Relaxed structures: PdSe2

In PdSe2, every Se atom was replaced by S or Te. Each began in the structure of PdSe2, and the atoms and the lattice relaxed within its symmetry.

PdS2 (Pa-3), unstable to distortion according to a learned potential, relaxed in PBE (VASP):
{"group": "Pa-3", "cell": {"a": 5.955}, "sites": [["Pd", "4b", 0, 0, 0.5], ["S", "8c", 0.0989, 0.0989, 0.0989]]}

PdS2 (Pa-3), held on the lattice of PdSe2, relaxed in PBE (VASP):
{"group": "Pa-3", "cell": {"a": 6.268}, "sites": [["Pd", "4b", 0, 0, 0.5], ["S", "8c", 0.0945, 0.0945, 0.0945]]}
